YRhF6 (R-3)

The starting structure is a calculated one from the Alexandria database (agm002271072). Relaxed with PBEsol (VASP) in place of PBEsol (our DFT code), this cell has proportions that differ by 3%, so its geometry is uncertain.

We optimised the atoms and lattice with plane-wave PBEsol in our DFT code, keeping the symmetry. We then ran the hybrid HSE06 (our DFT code) on the result. For comparison we relaxed it with the machine-learned potential SevenNet-0 and r2SCAN (our DFT code).

Computing times, on virtual CPUs of a shared Intel Xeon server
Method | k-points | One run
PBEsol (our DFT code) | 6×6×6 | 41 s on 1 CPU
r2SCAN (our DFT code) | 6×6×6 | 31 s on 1 CPU
r2SCAN-L (VASP) | 6×6×6 | not given
HSE06 (our DFT code) | 4×4×4 | 82 s on 1 CPU
DSH (VASP) | 4×4×4 | not given
SevenNet-0 | n/a | under 1 s on 1 CPU
PBEsol+DMFT (w2dynamics) | 8×8×8 | not given
One run is the wall time to compute the 8-atom cell from scratch, at fixed geometry with those k-points, plus any analysis of its bands, orbitals and charges, which differs between methods. One run of DSH (VASP) leaves out the run for its permittivity. DMFT's k-points and times are for primitive cells, which can have fewer atoms, and one run covers its bands and all the iterations of its loop.

Trigonal, R-3 (No. 148, hexagonal axes), with a = 5.495 Å, c = 14.319 Å
F 18f (0.0189, 0.4058, 0.2464)
Y 3a (0, 0, 0)
Rh 3b (0, 0, 1/2)

Y has 6 F at 2.16 Å; Rh has 6 F at 1.97 Å.

At 0 K, PBEsol finds no imaginary vibration at the zone centre.

Band gap (eV): PBEsol gives 1.88, HSE06 gives 4.49, r2SCAN gives 2.58
Formation energy (eV/atom): PBEsol gives −2.782, SevenNet-0 gives −2.738, r2SCAN gives −3.086
Volume per atom (Å³): PBEsol gives 15.60, SevenNet-0 gives 15.59, r2SCAN gives 14.66
Mean static permittivity: PBEsol gives 5.6, r2SCAN gives 5.7
Bulk modulus (GPa): PBEsol gives 10, SevenNet-0 gives 23, r2SCAN gives 17
Mean electronic permittivity: PBEsol gives 2.67, r2SCAN gives 2.56
Shear modulus (GPa): PBEsol gives 18, SevenNet-0 gives 19, r2SCAN gives 20

In PBEsol the gap is nearly direct; the valence edge is mainly Rh d and F p; the conduction edge is mainly Rh d. In VASP, PBEsol gives a volume per atom of 15.04 Å³. The hybrid DSH in the program VASP disagrees on the band gap, giving 8.58 eV. The Bethe-Salpeter method HSE06+BSE in the program VASP has no result, as its attraction between an electron and a hole came out nearly as large as the gap, or larger. Dynamical mean-field theory (PBEsol+DMFT in w2dynamics; U = 4.5 eV and J = 0.67 eV on Rh d; a static U of 12 eV on F p) describes the paramagnet at 600 K. Such results depend on U and J. The paramagnet is an insulator, but the Monte Carlo doesn't settle the size of its gap. It has no large unscreened d moment.